Crystal record: FeMn2Pb2O8 (P21/m)

The starting structure is that of Pb2MnV2O8 (P21/m), with Mn replaced by Fe, and V replaced by Mn.

VASP relaxed the atoms and the lattice in PBE+U, with PBE PAW potentials (O, Mn_pv, Fe_pv, Pb_d), a 520 eV cutoff, Gaussian smearing of 0.05 eV, U = 3.9 eV on Mn d, U = 5.3 eV on Fe d and 3×4×3 k-points along the computed cell's own vectors. r2SCAN was run once at that geometry, with no U, from the same starting spins. The spins are collinear and spin–orbit coupling is left out, so no moment has an orbital part. An atom's moment is the part within a sphere round it, so the atoms' moments needn't add up to the cell's. In a test, such moments on V to Ni lay typically 0.2 to 0.4 μB from measured ordered moments. In a test, a search of spin orders like the one below ended with antiparallel spins for three in four known antiferromagnets, and with parallel ones for seven in eight ferromagnets.

Computing times, on virtual CPUs of a shared Intel Xeon server
Method | k-points | Work | Runs | Total CPU time
PBE+U (VASP) | 3×4×3 | 1 cell of 26 atoms, relaxed | 9 | 11 h
r2SCAN (VASP) | 3×4×3 | 1 cell of 26 atoms, fixed geometry | 1 | 2.2 h
A total includes any relaxation, mostly from another method's geometry, and further runs for band edges, spin states, other properties or references, whose cells and meshes can differ.

The PBE+U formation energy is against the pure elements, each relaxed by the same method but with no U on Mn or Fe. It includes the fitted corrections of Wang et al. (2021) that the Materials Project uses: −0.687 eV for each O, −1.668 eV for each Mn and −2.256 eV for each Fe. In a test on known compounds, such values lay typically 0.05 eV per atom from measured enthalpies, and over 0.18 in one case of ten. It doesn't show whether the crystal is stable against other compounds.

The crystal is monoclinic, P21/m (No. 11), with a = 7.501 Å, b = 6.390 Å, c = 9.093 Å, β = 113.8°. These and the sites are of the conventional cell, and the computed one has 26 atoms.

Element | Site | Position | Spin moment in PBE+U (μB) | Spin moment in r2SCAN (μB)
O | 2e | 0.2159, 3/4, 0.0420 | −0.03 | 0.02
O | 2e | 0.5667, 3/4, 0.0394 | −0.01 | 0.04
O | 2e | 0.0349, 1/4, 0.5179 | −0.06 | 0.01
O | 2e | 0.6813, 1/4, 0.5504 | −0.05 | −0.06
O | 4f | 0.4832, 0.0237, 0.7154 | −0.03 | −0.02
O | 4f | 0.0159, 0.0409, 0.7849 | −0.01 | 0.04
Mn | 2e | 0.0615, 3/4, 0.3492 | 1.94 | 1.70
Mn | 2e | 0.4560, 3/4, 0.1698 | 1.90 | 1.66
Fe | 2d | 1/2, 0, 1/2 | −3.70 | −3.56
Pb | 2e | 0.7593, 1/4, 0.2316 | 0.01 | 0.01
Pb | 2e | 0.1536, 1/4, 0.0258 | 0.01 | 0.02

Net spin moment of the 26-atom cell: PBE+U gives 0.00 μB, r2SCAN gives 0.01 μB
Formation energy: PBE+U gives −1.458 eV/atom
Volume: PBE+U gives 15.34 Å³ per atom

In PBE+U the state given has antiparallel spins that cancel, and a gap at the computed k-points. Its spins started with sizes of 5 μB on Mn and 5 μB on Fe. The crystal was first relaxed from a start with parallel spins, and two other patterns of signs were then tried at that geometry. The lower lay 3 meV per atom of Fe or Mn below the first state, so it was relaxed in its turn and is the one given. The first had parallel spins, with a net moment of 16.00 μB for this cell. So small a difference leaves the true order open. The relaxation kept the symmetry of the atoms and their starting spins. Any distortions of under 0.02 Å were then averaged out.